Crystal record: VNbAs2Cl2 (P2/m)

The starting structure is that of VTe2 (P-3m1), with half of the V replaced by Nb and Te replaced by equal parts of As and Cl in one ordered arrangement.

Method
Structure relaxed by PBEsol in our DFT code. Also run on that structure: r2SCAN (our DFT code). Relaxed separately: the machine-learned potential PET-OMat-S.

Computing times, on virtual CPUs of a shared Intel Xeon (Granite Rapids) server
Method | k-points | One run
PBEsol (our DFT code) | 5×6×6 | 2.1 min on 8 CPUs
r2SCAN (our DFT code) | 5×6×6 | 1.8 min on 8 CPUs
HSEsol (VASP) | 3×3×3 | not given
PET-OMat-S | n/a | under 1 s on 1 CPU
One run is the wall time to compute the 12-atom cell from scratch, at fixed geometry with those k-points, plus any analysis of its bands, orbitals and charges, which differs between methods.

The density of states is a broadened average over interpolated bands, and can be 20% or more from the value at the Fermi level itself. Bulk VNbAs2Cl2 was computed with one antiparallel order, which can lower its symmetry. At its relaxed geometry under PBEsol, the parallel order ends about 125 meV per magnetic atom higher, and no other order was tried. The k-mesh alone can make changes of about 3% in the density of states, so its trend here is hardly resolved. A review of the runs doubts the density of states, as the average over energy may be far from the value at the Fermi level itself, and can even change the other way.

Properties
Property | PBEsol | PET-OMat-S | r2SCAN
Formation energy (eV/atom) | −0.642 | −0.643 | n/a
Volume per atom (Å³) | 19.01 | 21.08 | n/a
Bulk modulus (GPa) | n/a | 42 | n/a
Density of states within 0.4 eV of E_F (states/eV per atom) | 0.44 | n/a | 0.34

It has no band gap in PBEsol, and the states at the Fermi level are mainly V d and Nb d.

Stability
At 0 K, PET-OMat-S finds no imaginary vibration in a supercell of 48 atoms.

Structure
data_VNbAs2Cl2
_symmetry_space_group_name_H-M 'P2/m'
_symmetry_Int_Tables_number 10
_cell_length_a 5.91
_cell_length_b 3.269
_cell_length_c 6.479
_cell_angle_alpha 90
_cell_angle_beta 114.36
_cell_angle_gamma 90
loop_
_atom_site_label
_atom_site_fract_x
_atom_site_fract_y
_atom_site_fract_z
Cl1 0.0473 0.5 0.7543
V1 0 0 0
As1 0.4483 0 0.2847
Nb1 0.5 0.5 0